Computed properties of Re4S5SeTe2 (P3m1)

Re4S5SeTe2 was modelled from Mo4S5SeTe2 (P3m1; itself made from MoS2 by substitution) by replacing Mo by Re.

Structure relaxed by rev-vdW-DF2 in the program VASP.

Computing times, on virtual CPUs of a shared server
Method | k-points | One run
rev-vdW-DF2 (VASP) | 12×12×2 | 12 min on 16 CPUs
One run is the wall time to compute the 12-atom cell from scratch, at fixed geometry with those k-points, plus any analysis of its bands, orbitals and charges, which differs between methods.

A machine-learned potential finds that this structure, once disturbed, distorts and gains at least 66 meV per atom. The density of states is a broadened average over interpolated bands, and can be 20% or more from the value at the Fermi level itself. The formation energy's elemental references include the S8 molecule.

The crystal is trigonal (P3m1). Its primitive cell in extended XYZ format, in Å:
12
Lattice="-1.6276 2.819 0 -1.6276 -2.819 0 0 0 25.5906" pbc="T T T"
S 0 0 7.625
S -1.628 -0.94 4.641
S -1.628 -0.94 1.664
S 0 0 24.301
S -1.628 -0.94 14.36
Se 0 0 21.077
Re 0 0 3.154
Re -1.628 -0.94 9.068
Re 0 0 15.8
Re -1.628 -0.94 22.84
Te 0 0 11.142
Te -1.628 -0.94 17.872

Method | Formation energy (eV/atom) | Volume per atom (Å³) | Density of states within 0.4 eV of E_F (states/eV per atom)
rev-vdW-DF2 | −0.196 | 19.57 | 0.75

It has no band gap in rev-vdW-DF2, and the states at the Fermi level are mainly Re d.